Relaxed structures: HfMnIr2

One point defect at a time was put into HfMnIr2: Hf vacancy; Ir vacancy (site 2 of 2); Hf-on-Ir antisite (site 2 of 2). The perfect cell has 32 atoms. Its lattice was held, and the atoms relaxed.

HfMnIr2 (Pmmm), spin-polarized, relaxed in r2SCAN:
{"group": "Pmmm", "cell": {"a": 3.552, "b": 4.19, "c": 4.193}, "sites": [["Hf", "1a", 0, 0, 0], ["Ir", "1d", 0.5, 0, 0.5], ["Ir", "1f", 0.5, 0.5, 0], ["Mn", "1g", 0, 0.5, 0.5]]}

HfMnIr2 (Pmmm), spin-polarized, relaxed in PBEsol:
{"group": "Pmmm", "cell": {"a": 3.626, "b": 4.07, "c": 4.087}, "sites": [["Hf", "1a", 0, 0, 0], ["Ir", "1d", 0.5, 0, 0.5], ["Ir", "1f", 0.5, 0.5, 0], ["Mn", "1g", 0, 0.5, 0.5]]}

A neutral Hf vacancy in HfMnIr2 (Pmmm), 32-atom cell, spin-polarized, relaxed in r2SCAN:
{"group": "Fmmm", "cell": {"a": 8.387, "b": 14.208, "c": 16.762}, "sites": [["Hf", "4a", 0, 0, 0], ["Hf", "8c", 0, 0.25, 0.25], ["Hf", "8h", 0, 0.2438, 0], ["Hf", "8i", 0, 0, 0.2513], ["Ir", "16k", 0.25, 0.1238, 0.25], ["Ir", "16m", 0, 0.1219, 0.1264], ["Ir", "16m", 0, 0.1251, 0.3776], ["Ir", "16o", 0.2436, 0.123, 0.5], ["Mn", "16j", 0.25, 0.25, 0.1245], ["Mn", "16n", 0.2393, 0, 0.3801]]}

A neutral Hf vacancy in HfMnIr2 (Pmmm), 32-atom cell, spin-polarized, relaxed in PBEsol:
{"group": "Fmm2", "cell": {"a": 8.14, "b": 14.503, "c": 16.347}, "sites": [["Hf", "4a", 0, 0, 0.2502], ["Hf", "4a", 0, 0, 0.5], ["Hf", "4a", 0, 0, 0.7498], ["Hf", "8c", 0, 0.2436, 0.5], ["Hf", "8c", 0, 0.25, 0.25], ["Ir", "8c", 0, 0.123, 0.8782], ["Ir", "8c", 0, 0.123, 0.1218], ["Ir", "8c", 0, 0.1231, 0.3742], ["Ir", "8c", 0, 0.1231, 0.6258], ["Ir", "16e", 0.2409, 0.1212, 0], ["Ir", "16e", 0.25, 0.1244, 0.75], ["Mn", "8b", 0.25, 0.25, 0.1246], ["Mn", "8b", 0.25, 0.25, 0.3754], ["Mn", "8d", 0.2378, 0, 0.1194], ["Mn", "8d", 0.2378, 0, 0.8806]]}

A neutral Ir vacancy (site 2 of 2) in HfMnIr2 (Pmmm), 32-atom cell, spin-polarized, relaxed in r2SCAN:
{"group": "Fmmm", "cell": {"a": 8.387, "b": 14.208, "c": 16.762}, "sites": [["Hf", "16k", 0.25, 0.1261, 0.25], ["Hf", "16o", 0.2461, 0.1218, 0], ["Ir", "4b", 0, 0, 0.5], ["Ir", "8c", 0, 0.25, 0.25], ["Ir", "8h", 0, 0.2473, 0], ["Ir", "8i", 0, 0, 0.2486], ["Ir", "16j", 0.25, 0.25, 0.1243], ["Ir", "16n", 0.248, 0, 0.3745], ["Mn", "16m", 0, 0.1222, 0.1248], ["Mn", "16m", 0, 0.1266, 0.3759]]}

A neutral Ir vacancy (site 2 of 2) in HfMnIr2 (Pmmm), 32-atom cell, spin-polarized, relaxed in PBEsol:
{"group": "Fmmm", "cell": {"a": 8.14, "b": 14.503, "c": 16.347}, "sites": [["Hf", "16k", 0.25, 0.1264, 0.25], ["Hf", "16o", 0.2435, 0.1206, 0.5], ["Ir", "4a", 0, 0, 0], ["Ir", "8c", 0, 0.25, 0.25], ["Ir", "8h", 0, 0.2479, 0.5], ["Ir", "8i", 0, 0, 0.2509], ["Ir", "16j", 0.25, 0.25, 0.1238], ["Ir", "16n", 0.2493, 0, 0.1262], ["Mn", "16m", 0, 0.1238, 0.3735], ["Mn", "16m", 0, 0.1266, 0.1233]]}

A neutral Hf-on-Ir antisite (site 2 of 2) in HfMnIr2 (Pmmm), 32-atom cell, spin-polarized, relaxed in r2SCAN:
{"group": "Fmmm", "cell": {"a": 8.387, "b": 14.208, "c": 16.762}, "sites": [["Hf", "4a", 0, 0, 0], ["Hf", "16k", 0.25, 0.1235, 0.25], ["Hf", "16o", 0.2312, 0.1306, 0.5], ["Ir", "4b", 0, 0, 0.5], ["Ir", "8c", 0, 0.25, 0.25], ["Ir", "8h", 0, 0.237, 0], ["Ir", "8i", 0, 0, 0.2476], ["Ir", "16j", 0.25, 0.25, 0.127], ["Ir", "16n", 0.2494, 0, 0.1215], ["Mn", "16m", 0, 0.125, 0.3728], ["Mn", "16m", 0, 0.1296, 0.1279]]}

A neutral Hf-on-Ir antisite (site 2 of 2) in HfMnIr2 (Pmmm), 32-atom cell, spin-polarized, relaxed in PBEsol:
{"group": "Fmmm", "cell": {"a": 8.14, "b": 14.503, "c": 16.347}, "sites": [["Hf", "4b", 0, 0, 0.5], ["Hf", "16k", 0.25, 0.1238, 0.25], ["Hf", "16o", 0.2292, 0.131, 0], ["Ir", "4a", 0, 0, 0], ["Ir", "8c", 0, 0.25, 0.25], ["Ir", "8h", 0, 0.2364, 0.5], ["Ir", "8i", 0, 0, 0.2543], ["Ir", "16j", 0.25, 0.25, 0.1267], ["Ir", "16n", 0.2483, 0, 0.1225], ["Mn", "16m", 0, 0.1244, 0.128], ["Mn", "16m", 0, 0.1287, 0.3731]]}
